Relaxed structures: Ba2AuCu3As4

One point defect at a time was put into Ba2AuCu3As4: Au-on-Cu antisite (4-fold site); As vacancy (site 2 of 3). The perfect cell has 40 atoms. Its lattice was held, and the atoms relaxed.

Ba2AuCu3As4 (P-4m2), relaxed in r2SCAN (our DFT code):
{"group": "P-4m2", "cell": {"a": 4.502, "c": 10.222}, "sites": [["As", "1c", 0.5, 0.5, 0.5], ["As", "1d", 0, 0, 0.5], ["As", "2g", 0, 0.5, 0.8631], ["Au", "1b", 0.5, 0.5, 0], ["Ba", "2g", 0, 0.5, 0.2518], ["Cu", "1a", 0, 0, 0], ["Cu", "2g", 0, 0.5, 0.6122]]}

Ba2AuCu3As4 (P-4m2), relaxed in PBEsol (VASP):
{"group": "P-4m2", "cell": {"a": 4.444, "c": 10.12}, "sites": [["As", "1c", 0.5, 0.5, 0.5], ["As", "1d", 0, 0, 0.5], ["As", "2g", 0, 0.5, 0.8631], ["Au", "1b", 0.5, 0.5, 0], ["Ba", "2g", 0, 0.5, 0.2521], ["Cu", "1a", 0, 0, 0], ["Cu", "2g", 0, 0.5, 0.6151]]}

Ba2AuCu3As4 (P-4m2), relaxed in optB88-vdW (CP2K):
{"group": "P-4m2", "cell": {"a": 4.59, "c": 10.34}, "sites": [["As", "1c", 0.5, 0.5, 0.5], ["As", "1d", 0, 0, 0.5], ["As", "2g", 0, 0.5, 0.8633], ["Au", "1b", 0.5, 0.5, 0], ["Ba", "2g", 0, 0.5, 0.2499], ["Cu", "1a", 0, 0, 0], ["Cu", "2g", 0, 0.5, 0.6133]]}

A neutral Au-on-Cu antisite (4-fold site) in Ba2AuCu3As4 (P-4m2), 40-atom cell, relaxed in r2SCAN (our DFT code):
{"group": "I-4m2", "cell": {"a": 9.004, "c": 20.445}, "sites": [["As", "2c", 0, 0.5, 0.25], ["As", "2d", 0, 0.5, 0.75], ["As", "4e", 0, 0, 0.249], ["As", "8h", 0.2495, 0.2505, 0.25], ["As", "8i", 0, 0.2504, 0.4303], ["As", "8i", 0, 0.2601, 0.9305], ["Au", "2a", 0, 0, 0], ["Au", "8g", 0.2446, 0.2446, 0.5], ["Ba", "8i", 0, 0.2477, 0.6273], ["Ba", "8i", 0, 0.25, 0.1256], ["Cu", "2b", 0, 0, 0.5], ["Cu", "4f", 0, 0.5, 0.5019], ["Cu", "8i", 0, 0.2505, 0.3056], ["Cu", "8i", 0, 0.251, 0.8061]]}

A neutral Au-on-Cu antisite (4-fold site) in Ba2AuCu3As4 (P-4m2), 40-atom cell, relaxed in PBEsol (VASP):
{"group": "I-4m2", "cell": {"a": 8.888, "c": 20.24}, "sites": [["As", "2c", 0, 0.5, 0.25], ["As", "2d", 0, 0.5, 0.75], ["As", "4e", 0, 0, 0.2493], ["As", "8h", 0.2496, 0.2504, 0.25], ["As", "8i", 0, 0.2503, 0.4307], ["As", "8i", 0, 0.2599, 0.9303], ["Au", "2a", 0, 0, 0], ["Au", "8g", 0.2465, 0.2465, 0.5], ["Ba", "8i", 0, 0.2477, 0.6271], ["Ba", "8i", 0, 0.2502, 0.1262], ["Cu", "2b", 0, 0, 0.5], ["Cu", "4f", 0, 0.5, 0.5009], ["Cu", "8i", 0, 0.2504, 0.3071], ["Cu", "8i", 0, 0.2508, 0.8073]]}

A neutral As vacancy (site 2 of 3) in Ba2AuCu3As4 (P-4m2), 40-atom cell, relaxed in r2SCAN (our DFT code):
{"group": "I-4m2", "cell": {"a": 9.004, "c": 20.445}, "sites": [["As", "2b", 0, 0, 0.5], ["As", "4f", 0, 0.5, 0.5005], ["As", "8g", 0.2413, 0.2413, 0], ["As", "8i", 0, 0.2492, 0.1817], ["As", "8i", 0, 0.2518, 0.6803], ["Au", "8h", 0.2476, 0.2524, 0.75], ["Ba", "8i", 0, 0.2467, 0.3762], ["Ba", "8i", 0, 0.2491, 0.8773], ["Cu", "2c", 0, 0.5, 0.25], ["Cu", "2d", 0, 0.5, 0.75], ["Cu", "4e", 0, 0, 0.249], ["Cu", "8i", 0, 0.2521, 0.5537], ["Cu", "8i", 0, 0.2663, 0.0603]]}

A neutral As vacancy (site 2 of 3) in Ba2AuCu3As4 (P-4m2), 40-atom cell, relaxed in PBEsol (VASP):
{"group": "I-4m2", "cell": {"a": 8.888, "c": 20.24}, "sites": [["As", "2b", 0, 0, 0.5], ["As", "4f", 0, 0.5, 0.5008], ["As", "8g", 0.2424, 0.2424, 0], ["As", "8i", 0, 0.2491, 0.1818], ["As", "8i", 0, 0.2516, 0.6804], ["Au", "8h", 0.2481, 0.2519, 0.75], ["Ba", "8i", 0, 0.2474, 0.3766], ["Ba", "8i", 0, 0.2489, 0.8774], ["Cu", "2c", 0, 0.5, 0.25], ["Cu", "2d", 0, 0.5, 0.75], ["Cu", "4e", 0, 0, 0.2495], ["Cu", "8i", 0, 0.2518, 0.5555], ["Cu", "8i", 0, 0.2638, 0.0605]]}

A neutral As vacancy (site 2 of 3) in Ba2AuCu3As4 (P-4m2), 40-atom cell, relaxed in optB88-vdW (CP2K):
{"group": "I-4m2", "cell": {"a": 9.179, "c": 20.68}, "sites": [["As", "2b", 0, 0, 0.5], ["As", "4f", 0, 0.5, 0.5], ["As", "8g", 0.2407, 0.2407, 0], ["As", "8i", 0, 0.2487, 0.1821], ["As", "8i", 0, 0.2515, 0.6803], ["Au", "8h", 0.2476, 0.2524, 0.75], ["Ba", "8i", 0, 0.2475, 0.3755], ["Ba", "8i", 0, 0.2491, 0.8763], ["Cu", "2c", 0, 0.5, 0.25], ["Cu", "2d", 0, 0.5, 0.75], ["Cu", "4e", 0, 0, 0.2497], ["Cu", "8i", 0, 0.2521, 0.5541], ["Cu", "8i", 0, 0.2616, 0.0603]]}
